Crystal record: Mg3Cd3Se2Te4 (Cm)

Mg3Cd3Se2Te4 was modelled from Mg3Cd3S2Te4 (Cm; itself made from CdTe by substitution) by replacing S by Se.

VASP relaxed the cell in HSE06, with PBE PAW potentials (Mg, Se, Cd, Te_GW), a 450 eV cutoff, Gaussian smearing of 0.02 eV, 25% exact exchange screened at 0.2 1/Å, and energies, forces and stresses corrected to twice the k-points along each axis by r2SCAN's change. A copy was also relaxed with r2SCAN (VASP) and the machine-learned potential PET-OMat-S.

Computing times, on virtual CPUs of a shared AMD EPYC server
Method | k-points | One run
HSE06 (VASP) | 3×2×3 | 5.3 min on 12 CPUs
r2SCAN (VASP) | 6×3×6 | 3.7 min on 6 CPUs
r2SCAN0 (VASP) | 3×2×3 | 3.1 min on 16 CPUs
PET-OMat-S | n/a | under 1 s on 1 CPU
One run is the wall time to compute the 12-atom cell from scratch, at fixed geometry with those k-points, plus any analysis of its bands, orbitals and charges, which differs between methods. Semilocal runs correct the energies, forces and stresses of HSE06 (VASP) for a coarse k-mesh, and a single run's time leaves them out.

Spin-orbit coupling is left out of the properties listed below, though the crystal holds Te. The HSE06 k-mesh is coarse, which can put its gap about 0.1 eV off.

Property | HSE06 | r2SCAN | PET-OMat-S
Band gap (eV) | 2.06 | 1.73 | n/a
Formation energy (eV/atom) | −0.901 | −0.911 | −0.762
Volume per atom (Å³) | 31.92 | 31.87 | 32.78
Bulk modulus (GPa) | n/a | n/a | 37

In HSE06 the gap is direct; the valence edge is mainly Te p; the conduction edge is mainly Cd s and Te s. r2SCAN0 typically makes a semiconductor's gap 0.7 eV too wide. The hybrid r2SCAN0 in the program VASP disagrees on the band gap, giving 2.94 eV. Local-orbital WC in the program GPAW disagrees on the band gap, giving 1.07 eV.

At 0 K, PET-OMat-S finds no imaginary vibration in a supercell of 24 atoms.

The crystal is monoclinic (Cm). Its primitive cell in extended XYZ format, in Å:
12
Lattice="0 4.509 0 -2.0647 0 8.7602 9.7023 -2.2545 -0.0248" pbc="T T T"
Mg 1.741 2.255 7.345
Mg 4.894 0 5.787
Mg 5.946 0 1.392
Se 3.051 0 7.658
Se 4.153 0 3.287
Cd 7.632 2.255 8.724
Cd 8.646 2.255 4.359
Cd 2.704 2.255 2.951
Te 7.529 2.255 1.767
Te 6.469 2.255 6.155
Te 0.593 2.255 4.813
Te 1.655 2.255 0.341